Relaxed structures: NiCu6

Films of NiCu6 were cut with (001) or (100) faces. Each has the bulk's composition, and bare surfaces. Indices refer to the conventional cell of the ordered crystal (C2/m). On the cubic axes of the simpler crystal in which Ni and Cu aren't told apart, (001) is of the type {311} and (100) is of the type {221}. The in-plane lattice was held at the bulk's, and all atoms relaxed.

The (001) surface of NiCu6 (C2/m), 7.6 Å film, relaxed in PBE (VASP):
7
Lattice="2.5638 0 0 -1.2819 4.2348 0 0 0 19.5115" pbc="T T F"
Cu 0 3.448 6.582
Cu 0 1.136 7.58
Cu 1.282 3.056 8.684
Ni 1.282 0.746 9.756
Cu 0 2.671 10.827
Cu 0 0.356 11.932
Cu 1.282 2.279 12.929
